Crystal record: Sc5Co2 (C2/c)

The starting structure is a calculated one from the Alexandria database (agm003288541).

How was it computed?
We optimised the atoms and lattice with plane-wave r2SCAN in our DFT code, keeping the symmetry. We then ran the hybrid HSE06 (our DFT code) on the result. For comparison we relaxed it with PBEsol (our DFT code).

Computing times, on virtual CPUs of a shared AMD EPYC server
Method | k-points | One run
r2SCAN (our DFT code) | 6×6×5 | 1.7 min on 2 CPUs
r2SCAN (VASP) | 6×6×5 | not given
PBEsol (our DFT code) | 6×6×5 | 84 s on 2 CPUs
r2SCAN+rVV10 (our DFT code) | 6×6×5 | 2.8 min on 4 CPUs
HSE06 (our DFT code) | 6×6×5 | 4 min on 12 CPUs
One run is the wall time to compute the 14-atom cell from scratch, at fixed geometry with those k-points, plus any analysis of its bands, orbitals and charges, which differs between methods.

The properties listed below are for a state with no moment on Co. HSE06 tends to make a metal's bands too wide and its moments too large, so a GGA is often nearer to measurement. The density of states is a broadened average over interpolated bands, and can be 20% or more from the value at the Fermi level itself.

Where are the atoms?
The crystal is monoclinic (C2/c). Its primitive cell in extended XYZ format, in Å:
14
Lattice="7.3423 -2.9531 0.0256 7.3423 2.9531 0.0256 -0.7188 0 6.3378" pbc="T T T"
Sc 7.163 -2.528 1.61
Sc 6.803 2.528 4.779
Sc 8.056 -0.696 5.816
Sc 5.91 0.696 0.573
Sc 5.55 -0.696 3.742
Sc 8.415 0.696 2.647
Sc 2.977 0.39 2.017
Sc 10.988 -0.39 4.372
Sc 11.348 0.39 1.203
Sc 2.618 -0.39 5.186
Co 8.565 -1.662 3.642
Co 5.401 1.662 2.747
Co 5.041 -1.662 5.915
Co 8.924 1.662 0.474

What does the calculation predict?
Property | r2SCAN | HSE06 | PBEsol
Formation energy (eV/atom) | −0.166 | n/a | −0.246
Volume per atom (Å³) | 19.64 | n/a | 18.95
Density of states within 0.4 eV of E_F (states/eV per atom) | 1.06 | 0.79 | 1.12
Highest phonon at Γ (cm⁻¹) | n/a | n/a | 251

It has no band gap in r2SCAN. It has none in HSE06 either.

What is known of its stability?
At 0 K, PBEsol finds no imaginary vibration at the zone centre.